Relaxed structures: BaCu2Al3

In BaCu2Al3, one Cu atom in 12 was replaced by Li, Ni or Pd. All runs used one cell of 36 atoms, in which the atoms and the lattice relaxed.

BaCu2Al3 (P6/mmm), relaxed in r2SCAN (our DFT code):
{"group": "P6/mmm", "cell": {"a": 5.646, "c": 4.167}, "sites": [["Al", "3g", 0, 0.5, 0.5], ["Ba", "1a", 0, 0, 0], ["Cu", "2c", "1/3", "2/3", 0]]}

BaCu2Al3 (P6/mmm), relaxed in PBEsol (our DFT code):
{"group": "P6/mmm", "cell": {"a": 5.606, "c": 4.125}, "sites": [["Al", "3g", 0, 0.5, 0.5], ["Ba", "1a", 0, 0, 0], ["Cu", "2c", "1/3", "2/3", 0]]}

BaCu2Al3 (P6/mmm), relaxed in SG4 (VASP):
{"group": "P6/mmm", "cell": {"a": 5.597, "c": 4.141}, "sites": [["Al", "3g", 0, 0.5, 0.5], ["Ba", "1a", 0, 0, 0], ["Cu", "2c", "1/3", "2/3", 0]]}

BaCu2Al3 (P6/mmm), relaxed in HSE06 (our DFT code):
{"group": "P6/mmm", "cell": {"a": 5.649, "c": 4.222}, "sites": [["Al", "3g", 0, 0.5, 0.5], ["Ba", "1a", 0, 0, 0], ["Cu", "2c", "1/3", "2/3", 0]]}

Li substituting for Cu in BaCu2Al3 (P6/mmm), 1 in 12, relaxed in r2SCAN (our DFT code):
{"group": "R32", "cell": {"a": 9.789, "c": 25.176}, "sites": [["Al", "18f", 0.0002, 0.1701, 0.5865], ["Al", "18f", 0.0003, 0.1663, 0.9165], ["Al", "18f", 0.0005, 0.1668, 0.7505], ["Ba", "9d", 0, 0.6671, 0], ["Ba", "9e", 0, 0.6663, 0.5], ["Cu", "3a", 0, 0, 0], ["Cu", "6c", 0, 0, 0.1663], ["Cu", "6c", 0, 0, 0.3314], ["Cu", "9d", 0, 0.3318, 0], ["Cu", "9e", 0, 0.3278, 0.5], ["Li", "3b", 0, 0, 0.5]]}

Li substituting for Cu in BaCu2Al3 (P6/mmm), 1 in 12, relaxed in PBEsol (our DFT code):
{"group": "R32", "cell": {"a": 9.715, "c": 24.93}, "sites": [["Al", "18f", 0.0002, 0.1694, 0.0865], ["Al", "18f", 0.0004, 0.1665, 0.4165], ["Al", "18f", 0.0006, 0.1671, 0.2505], ["Ba", "9d", 0, 0.6661, 0], ["Ba", "9e", 0, 0.667, 0.5], ["Cu", "3b", 0, 0, 0.5], ["Cu", "6c", 0, 0, 0.1686], ["Cu", "6c", 0, 0, 0.3336], ["Cu", "9d", 0, 0.3277, 0], ["Cu", "9e", 0, 0.3314, 0.5], ["Li", "3a", 0, 0, 0]]}

Li substituting for Cu in BaCu2Al3 (P6/mmm), 1 in 12, relaxed in SG4 (VASP):
{"group": "R32", "cell": {"a": 9.699, "c": 25.018}, "sites": [["Al", "18f", 0.0002, 0.1692, 0.5863], ["Al", "18f", 0.0004, 0.1665, 0.9165], ["Al", "18f", 0.0007, 0.1671, 0.7505], ["Ba", "9d", 0, 0.6669, 0], ["Ba", "9e", 0, 0.6663, 0.5], ["Cu", "3a", 0, 0, 0], ["Cu", "6c", 0, 0, 0.1664], ["Cu", "6c", 0, 0, 0.3315], ["Cu", "9d", 0, 0.3312, 0], ["Cu", "9e", 0, 0.3288, 0.5], ["Li", "3b", 0, 0, 0.5]]}

Li substituting for Cu in BaCu2Al3 (P6/mmm), 1 in 12, relaxed in HSE06 (our DFT code):
{"group": "R32", "cell": {"a": 9.792, "c": 25.484}, "sites": [["Al", "18f", 0.0002, 0.1692, 0.5861], ["Al", "18f", 0.0004, 0.1665, 0.9166], ["Al", "18f", 0.0006, 0.1669, 0.7505], ["Ba", "9d", 0, 0.667, 0], ["Ba", "9e", 0, 0.6665, 0.5], ["Cu", "3a", 0, 0, 0], ["Cu", "6c", 0, 0, 0.1663], ["Cu", "6c", 0, 0, 0.3315], ["Cu", "9d", 0, 0.3325, 0], ["Cu", "9e", 0, 0.329, 0.5], ["Li", "3b", 0, 0, 0.5]]}

Ni substituting for Cu in BaCu2Al3 (P6/mmm), 1 in 12, relaxed in r2SCAN (our DFT code):
{"group": "R32", "cell": {"a": 9.78, "c": 24.901}, "sites": [["Al", "18f", 0.0001, 0.1649, 0.9188], ["Al", "18f", 0.0005, 0.1672, 0.5831], ["Al", "18f", 0.0006, 0.167, 0.7502], ["Ba", "9d", 0, 0.6657, 0], ["Ba", "9e", 0, 0.6665, 0.5], ["Cu", "3b", 0, 0, 0.5], ["Cu", "6c", 0, 0, 0.1661], ["Cu", "6c", 0, 0, 0.3333], ["Cu", "9d", 0, 0.3344, 0], ["Cu", "9e", 0, 0.3355, 0.5], ["Ni", "3a", 0, 0, 0]]}

Ni substituting for Cu in BaCu2Al3 (P6/mmm), 1 in 12, relaxed in PBEsol (our DFT code):
{"group": "R32", "cell": {"a": 9.705, "c": 24.674}, "sites": [["Al", "18f", 0.0001, 0.1651, 0.4188], ["Al", "18f", 0.0006, 0.1672, 0.083], ["Al", "18f", 0.0007, 0.167, 0.2502], ["Ba", "9d", 0, 0.6667, 0], ["Ba", "9e", 0, 0.6656, 0.5], ["Cu", "3a", 0, 0, 0], ["Cu", "6c", 0, 0, 0.1666], ["Cu", "6c", 0, 0, 0.3339], ["Cu", "9d", 0, 0.3359, 0], ["Cu", "9e", 0, 0.3344, 0.5], ["Ni", "3b", 0, 0, 0.5]]}

Ni substituting for Cu in BaCu2Al3 (P6/mmm), 1 in 12, relaxed in SG4 (VASP):
{"group": "R32", "cell": {"a": 9.688, "c": 24.773}, "sites": [["Al", "18f", 0.0001, 0.1652, 0.4188], ["Al", "18f", 0.0006, 0.1672, 0.083], ["Al", "18f", 0.0007, 0.167, 0.2502], ["Ba", "9d", 0, 0.6667, 0], ["Ba", "9e", 0, 0.6658, 0.5], ["Cu", "3a", 0, 0, 0], ["Cu", "6c", 0, 0, 0.1666], ["Cu", "6c", 0, 0, 0.334], ["Cu", "9d", 0, 0.3359, 0], ["Cu", "9e", 0, 0.3347, 0.5], ["Ni", "3b", 0, 0, 0.5]]}

Ni substituting for Cu in BaCu2Al3 (P6/mmm), 1 in 12, relaxed in HSE06 (our DFT code):
{"group": "R32", "cell": {"a": 9.784, "c": 25.208}, "sites": [["Al", "18f", 0.0001, 0.1646, 0.4196], ["Al", "18f", 0.0008, 0.1673, 0.0831], ["Al", "18f", 0.0008, 0.1672, 0.2502], ["Ba", "9d", 0, 0.6666, 0], ["Ba", "9e", 0, 0.6659, 0.5], ["Cu", "3a", 0, 0, 0], ["Cu", "6c", 0, 0, 0.1667], ["Cu", "6c", 0, 0, 0.3342], ["Cu", "9d", 0, 0.3357, 0], ["Cu", "9e", 0, 0.3353, 0.5], ["Ni", "3b", 0, 0, 0.5]]}

Pd substituting for Cu in BaCu2Al3 (P6/mmm), 1 in 12, relaxed in r2SCAN (our DFT code):
{"group": "R32", "cell": {"a": 9.796, "c": 25.019}, "sites": [["Al", "18f", 0, 0.1681, 0.9166], ["Al", "18f", 0.0013, 0.1673, 0.5831], ["Al", "18f", 0.0013, 0.1672, 0.7501], ["Ba", "9d", 0, 0.6635, 0], ["Ba", "9e", 0, 0.6673, 0.5], ["Cu", "3b", 0, 0, 0.5], ["Cu", "6c", 0, 0, 0.1666], ["Cu", "6c", 0, 0, 0.3334], ["Cu", "9d", 0, 0.3326, 0], ["Cu", "9e", 0, 0.3348, 0.5], ["Pd", "3a", 0, 0, 0]]}

Pd substituting for Cu in BaCu2Al3 (P6/mmm), 1 in 12, relaxed in PBEsol (our DFT code):
{"group": "R32", "cell": {"a": 9.721, "c": 24.788}, "sites": [["Al", "18f", 0.0001, 0.168, 0.4165], ["Al", "18f", 0.0013, 0.1673, 0.0831], ["Al", "18f", 0.0015, 0.1673, 0.2501], ["Ba", "9d", 0, 0.6674, 0], ["Ba", "9e", 0, 0.663, 0.5], ["Cu", "3a", 0, 0, 0], ["Cu", "6c", 0, 0, 0.1666], ["Cu", "6c", 0, 0, 0.3334], ["Cu", "9d", 0, 0.3349, 0], ["Cu", "9e", 0, 0.3317, 0.5], ["Pd", "3b", 0, 0, 0.5]]}

Pd substituting for Cu in BaCu2Al3 (P6/mmm), 1 in 12, relaxed in SG4 (VASP):
{"group": "R32", "cell": {"a": 9.704, "c": 24.889}, "sites": [["Al", "18f", 0.0001, 0.1677, 0.4166], ["Al", "18f", 0.0013, 0.1673, 0.0831], ["Al", "18f", 0.0014, 0.1672, 0.2501], ["Ba", "9d", 0, 0.6673, 0], ["Ba", "9e", 0, 0.6631, 0.5], ["Cu", "3a", 0, 0, 0], ["Cu", "6c", 0, 0, 0.1666], ["Cu", "6c", 0, 0, 0.3334], ["Cu", "9d", 0, 0.3349, 0], ["Cu", "9e", 0, 0.3316, 0.5], ["Pd", "3b", 0, 0, 0.5]]}

Pd substituting for Cu in BaCu2Al3 (P6/mmm), 1 in 12, relaxed in HSE06 (our DFT code):
{"group": "R32", "cell": {"a": 9.8, "c": 25.324}, "sites": [["Al", "18f", 0.0001, 0.1677, 0.4172], ["Al", "18f", 0.0017, 0.1675, 0.0831], ["Al", "18f", 0.0017, 0.1674, 0.2502], ["Ba", "9d", 0, 0.6673, 0], ["Ba", "9e", 0, 0.6633, 0.5], ["Cu", "3a", 0, 0, 0], ["Cu", "6c", 0, 0, 0.1667], ["Cu", "6c", 0, 0, 0.3337], ["Cu", "9d", 0, 0.3353, 0], ["Cu", "9e", 0, 0.3329, 0.5], ["Pd", "3b", 0, 0, 0.5]]}
